Trigonal V2MoN3 from first principles

V2MoN3 was modelled from MoN (P-6m2) by replacing 66.7% of the Mo by Ta in an ordered pattern, then replacing Ta by V.

Structure relaxed by r2SCAN in our DFT code. Also run on that structure: RPA@r2SCAN (VASP). Relaxed separately: the hybrid HSE06 (our DFT code) and PBEsol (our DFT code).

Computing times, on virtual CPUs of a shared AMD EPYC server
Method | k-points | One run
r2SCAN (our DFT code) | 9×9×9 | 28 s on 1 CPU
PBEsol (our DFT code) | 9×9×9 | 15 s on 1 CPU
r2SCAN-L (VASP) | 9×9×9 | not given
TPSS (VASP) | 9×9×9 | not given
HSE06 (our DFT code) | 7×7×7 | 39 s on 2 CPUs
HSE12s (our DFT code) | 7×7×7 | 43 s on 2 CPUs
RPA@r2SCAN (VASP) | n/a | not given
PBEsol+DMFT (w2dynamics) | 14×14×14 | not given
One run is the wall time to compute the 6-atom cell from scratch, at fixed geometry with those k-points, plus any analysis of its bands, orbitals and charges, which differs between methods. The RPA's time for a cell covers about twenty starts of its program, on the primitive cell and several k-meshes, which count as one run. DMFT's k-points and times are for primitive cells, which can have fewer atoms, and one run covers its bands and all the iterations of its loop.

The RPA's numerical error is about 5 meV per atom in a crystal with a clear gap and 15 in one without, or at times three times that, so it doesn't resolve smaller differences. HSE06 tends to make a metal's bands too wide and its moments too large, so a GGA is often nearer to measurement. The density of states is a broadened average over interpolated bands, and can be 20% or more from the value at the Fermi level itself.

The crystal is trigonal (R32). Its primitive cell in extended XYZ format, in Å:
6
Lattice="2.6943 2.409 -1.3908 2.6943 0 2.7817 2.6943 -2.409 -1.3908" pbc="T T T"
N 4.042 -1.618 -0.022
N 4.042 0.791 1.412
N 4.042 0.828 -1.391
V 0.012 0 0
V 2.683 0 0
Mo 5.389 0 0

At 0 K, r2SCAN finds no imaginary vibration at the zone centre.

Property | Method and value
Formation energy (eV/atom) | r2SCAN gives −1.081, HSE06 gives −1.009, PBEsol gives −1.127, RPA@r2SCAN gives −0.923
Volume per atom (Å³) | r2SCAN gives 9.03, HSE06 gives 8.82, PBEsol gives 8.87
Bulk modulus (GPa) | HSE06 gives 390, PBEsol gives 369
Density of states at E_F (states/eV per atom) | r2SCAN gives 0.40, HSE06 gives 0.28, PBEsol gives 0.40
Shear modulus (GPa) | HSE06 gives 287, PBEsol gives 262
Debye temperature from elasticity (K) | HSE06 gives 983, PBEsol gives 942

It has no band gap in r2SCAN, and the states at the Fermi level are mainly V d and Mo d. It has none in HSE06 or HSE12s either. Local-orbital LDA in the program SIESTA disagrees on the formation energy, giving −1.591 eV/atom. Dynamical mean-field theory (PBEsol+DMFT in w2dynamics; U = 3.7 eV and J = 0.53 eV on Mo d; U = 5.8 eV and J = 0.64 eV on V d; a static U of 6 eV on N p) describes the paramagnet at 600 K. Such results depend on U and J, and some true Mott insulators stay metals. The paramagnet is a Fermi liquid. It has a mass enhancement of 1.2 and no large unscreened d moment.